Relaxed structures: ZrMn2

In ZrMn2, the spins of the Mn atoms were started parallel, alternating in sign from one plane of Mn to the next, or absent. The atoms, the lattice and the sizes of the moments relaxed in each state.

ZrMn2 (P63/mmc), spins alternating (11-20) planes, relaxed in PBEsol (VASP):
{"group": "P6_3/mmc", "cell": {"a": 4.854, "c": 8.072}, "sites": [["Mn", "2a", 0, 0, 0], ["Mn", "6h", 0.1698, 0.3396, 0.75], ["Zr", "4f", "1/3", "2/3", 0.0628]]}
